Computed properties of WZrSiGe (Pmm2)

This crystal was built from WTiSiGe (Pm; itself made from TiSi by substitution) by replacing Ti by Zr.

How was it computed?
Our DFT code relaxed the cell in r2SCAN, with our DFT code's soft PAW datasets, plane waves to 500 eV, Gaussian smearing of 0.1 eV. A copy was also relaxed with PBEsol (our DFT code) and the machine-learned potential PET-MAD-S 1.6.

Computing times, on virtual CPUs of a shared Intel Xeon (Granite Rapids) server
Method | k-points | One run
r2SCAN (our DFT code) | 12×5×8 | 4.3 min on 2 CPUs
r2SCAN (VASP) | 12×5×8 | not given
PBEsol (our DFT code) | 12×5×8 | 2.8 min on 1 CPU
revTPSS (VASP) | 12×5×8 | not given
PET-MAD-S 1.6 | n/a | under 1 s on 1 CPU
One run is the wall time to compute the 8-atom cell from scratch, at fixed geometry with those k-points, plus any analysis of its bands, orbitals and charges, which differs between methods.

The density of states is a broadened average over interpolated bands, and can be 20% or more from the value at the Fermi level itself.

What does the calculation predict?
Formation energy (eV/atom): r2SCAN gives −0.157, PBEsol gives −0.235, PET-MAD-S 1.6 gives −0.196
Volume per atom (Å³): r2SCAN gives 16.96, PBEsol gives 16.65, PET-MAD-S 1.6 gives 16.99
Bulk modulus (GPa): PET-MAD-S 1.6 gives 154
Density of states at E_F (states/eV per atom): r2SCAN gives 0.48, PBEsol gives 0.54

It has no band gap in r2SCAN, and the states at the Fermi level are mainly W d and Zr d.

What is known of its stability?
At 0 K, PET-MAD-S 1.6 finds no imaginary vibration in a supercell of 64 atoms.

Where are the atoms?
The crystal is orthorhombic (Pmm2). Its primitive cell in POSCAR format:
WZrSiGe
1.0
0 -3.5157 0
0.0001 0 -7.8249
4.9334 0 0.0001
Si Zr Ge W
2 2 2 2
Direct
0 0.75 0.3731
0.5 0.25 0.7873
0 0.4719 0.009
0 0.0281 0.009
0 0.25 0.4366
0.5 0.75 0.9496
0.5 0.5442 0.5147
0.5 0.9558 0.5147